Relaxed structures: MgSnO2

In MgSnO2, every Mg atom was replaced by Zn or Cd. Each began in the structure of MgSnO2, and the atoms and the lattice relaxed within its symmetry.

MgSnO2 (Pm), relaxed in PBE+D3(BJ):
{"group": "Pm", "cell": {"a": 6.162, "b": 4.012, "c": 8.365, "beta": 100.22}, "sites": [["Mg", "1a", 0.1468, 0, 0.8282], ["Mg", "1a", 0.4653, 0, 0.4663], ["Mg", "1b", 0.2889, 0.5, 0.6405], ["O", "1a", 0.0003, 0, 0.0225], ["O", "1a", 0.2647, 0, 0.624], ["O", "1a", 0.6968, 0, 0.3298], ["O", "1b", 0.171, 0.5, 0.8504], ["O", "1b", 0.5296, 0.5, 0.5066], ["O", "1b", 0.7969, 0.5, 0.1457], ["Sn", "1a", 0.6627, 0, 0.0659], ["Sn", "1b", 0.144, 0.5, 0.1055], ["Sn", "1b", 0.8331, 0.5, 0.4145]]}

ZnSnO2 (Pm), relaxed in PBE+D3(BJ):
{"group": "Pm", "cell": {"a": 6.185, "b": 4.119, "c": 7.818, "beta": 95.8}, "sites": [["O", "1a", 0.0374, 0, 0.0351], ["O", "1a", 0.2027, 0, 0.6072], ["O", "1a", 0.6865, 0, 0.3276], ["O", "1b", 0.2436, 0.5, 0.869], ["O", "1b", 0.4924, 0.5, 0.5064], ["O", "1b", 0.7927, 0.5, 0.1344], ["Sn", "1a", 0.6981, 0, 0.0492], ["Sn", "1b", 0.1549, 0.5, 0.1232], ["Sn", "1b", 0.7941, 0.5, 0.4171], ["Zn", "1a", 0.2888, 0, 0.8592], ["Zn", "1a", 0.4323, 0, 0.462], ["Zn", "1b", 0.1764, 0.5, 0.6098]]}

CdSnO2 (Pm), unstable to distortion according to a learned potential, relaxed in PBE+D3(BJ) (doubtful):
{"group": "Pm", "cell": {"a": 5.842, "b": 3.921, "c": 9.405, "beta": 106.23}, "sites": [["Cd", "1a", 0.3553, 0, 0.191], ["Cd", "1a", 0.9455, 0, 0.5633], ["Cd", "1b", 0.8807, 0.5, 0.2738], ["O", "1a", 0.3719, 0, 0.6863], ["O", "1a", 0.7312, 0, 0.3177], ["O", "1a", 0.8859, 0, 0.9826], ["O", "1b", 0.0875, 0.5, 0.5172], ["O", "1b", 0.1689, 0.5, 0.1643], ["O", "1b", 0.6004, 0.5, 0.8533], ["Sn", "1a", 0.5111, 0, 0.9208], ["Sn", "1b", 0.0024, 0.5, 0.9231], ["Sn", "1b", 0.4592, 0.5, 0.6065]]}

CdSnO2 (Pm), unstable to distortion according to a learned potential, relaxed in r2SCAN+D3(BJ):
{"group": "Pm", "cell": {"a": 5.841, "b": 3.859, "c": 9.4, "beta": 106.77}, "sites": [["Cd", "1a", 0.3589, 0, 0.1908], ["Cd", "1a", 0.9459, 0, 0.5612], ["Cd", "1b", 0.8841, 0.5, 0.2724], ["O", "1a", 0.3704, 0, 0.688], ["O", "1a", 0.7338, 0, 0.317], ["O", "1a", 0.882, 0, 0.9847], ["O", "1b", 0.0924, 0.5, 0.5144], ["O", "1b", 0.168, 0.5, 0.1628], ["O", "1b", 0.5996, 0.5, 0.854], ["Sn", "1a", 0.5093, 0, 0.9206], ["Sn", "1b", 0.458, 0.5, 0.6087], ["Sn", "1b", 0.9976, 0.5, 0.9254]]}

CdSnO2 (Pm), held on the lattice of MgSnO2, relaxed in PBE+D3(BJ):
{"group": "Pm", "cell": {"a": 6.161, "b": 4.012, "c": 8.365, "beta": 100.22}, "sites": [["Cd", "1a", 0.3405, 0, 0.3685], ["Cd", "1a", 0.9777, 0, 0.7462], ["Cd", "1b", 0.416, 0.5, 0.7082], ["O", "1a", 0.2643, 0, 0.6032], ["O", "1a", 0.686, 0, 0.337], ["O", "1a", 0.9906, 0, 0.0294], ["O", "1b", 0.1545, 0.5, 0.8516], ["O", "1b", 0.7365, 0.5, 0.6395], ["O", "1b", 0.7891, 0.5, 0.1363], ["Sn", "1a", 0.6538, 0, 0.0686], ["Sn", "1b", 0.1266, 0.5, 0.0888], ["Sn", "1b", 0.8644, 0.5, 0.4228]]}

CdSnO2 (Pm), held on the lattice of MgSnO2, relaxed in r2SCAN+D3(BJ):
{"group": "Pm", "cell": {"a": 6.177, "b": 3.996, "c": 8.317, "beta": 97.6}, "sites": [["Cd", "1a", 0.3331, 0, 0.3623], ["Cd", "1a", 0.9808, 0, 0.7464], ["Cd", "1b", 0.4121, 0.5, 0.7027], ["O", "1a", 0.2699, 0, 0.6029], ["O", "1a", 0.6854, 0, 0.3401], ["O", "1a", 0.9955, 0, 0.0338], ["O", "1b", 0.1457, 0.5, 0.8478], ["O", "1b", 0.7378, 0.5, 0.6415], ["O", "1b", 0.7918, 0.5, 0.1395], ["Sn", "1a", 0.6641, 0, 0.0755], ["Sn", "1b", 0.1247, 0.5, 0.0853], ["Sn", "1b", 0.859, 0.5, 0.4224]]}
